Ir3Co4Ru (Cm)

This crystal was built from Rh3Co5 (C2/m; itself made from Co by substitution) by replacing 20% of the Co by Ru in an ordered pattern, then replacing Rh by Ir.

The DFT code relaxed the cell in PBEsol, with the DFT code's soft PAW datasets, plane waves to 420 eV, Gaussian smearing of 0.1 eV. That geometry also served for the hybrid HSE06. A copy was also relaxed with the machine-learned potential PET-OMat-S and r2SCAN.

Computing times, on virtual CPUs of a shared AMD EPYC server
Method | k-points | One run
PBEsol | 14×8×14 | 2 min on 6 CPUs
r2SCAN | 14×8×14 | 2.3 min on 4 CPUs
HSE06 | 11×7×11 | 4.4 min on 16 CPUs
HSEsol | 11×7×11 | 3.7 min on 16 CPUs
PET-OMat-S | n/a | under 1 s on 1 CPU
PBEsol+DMFT (w2dynamics) | 14×8×14 | not given
One run is the wall time to compute the 8-atom cell from scratch, at fixed geometry with those k-points, plus any analysis of its bands, orbitals and charges, which differs between methods. DMFT's k-points and times are for primitive cells, which can have fewer atoms, and one run covers its bands and all the iterations of its loop.

HSE06 tends to make a metal's bands too wide and its moments too large, so a GGA is often nearer to measurement. The density of states is a broadened average over interpolated bands, and can be 20% or more from the value at the Fermi level itself. Bulk Ir3Co4Ru was computed with parallel spins. At its relaxed geometry under PBEsol, one antiparallel start ends within 15 meV per magnetic atom, so the true order is left open.

The crystal is monoclinic (Cm). Its primitive cell in extended XYZ format, in Å:
8
Lattice="0 2.6128 0 -0.333 0 4.3792 8.4275 -1.3064 0.1106" pbc="T T T"
Ru 3.976 1.306 3.296
Co 4.128 0 1.168
Co 1.994 1.306 1.669
Co 6.137 0 2.808
Co 8.385 0 0.116
Ir -0.141 0 2.195
Ir 1.823 0 3.905
Ir 6.242 1.306 0.613

Property | Method and value
Formation energy (eV/atom) | PBEsol gives 0.058, PET-OMat-S gives 0.059
Spin moment per atom (μB) | PBEsol gives 0.41, HSE06 gives 1.23, r2SCAN gives 1.30
Volume per atom (Å³) | PBEsol gives 12.07, PET-OMat-S gives 12.55
Bulk modulus (GPa) | PET-OMat-S gives 202
Density of states at E_F (states/eV per atom) | PBEsol gives 1.32, HSE06 gives 0.49, r2SCAN gives 1.17

It has no band gap in PBEsol, and the states at the Fermi level are mainly Co d and Ir d. It has none in HSE06 or HSEsol either. Dynamical mean-field theory (PBEsol+DMFT in w2dynamics; U = 7.3 eV and J = 0.88 eV on Co d; U = 4.7 eV and J = 0.62 eV on Ru d) describes the paramagnet at 600 K. Such results depend on U and J. The paramagnet is a Fermi liquid. It has a mass enhancement of 1.5 and no large unscreened d moment.

At 0 K, PET-OMat-S finds no imaginary vibration in a supercell of 64 atoms. In PBEsol it is unstable against its elements.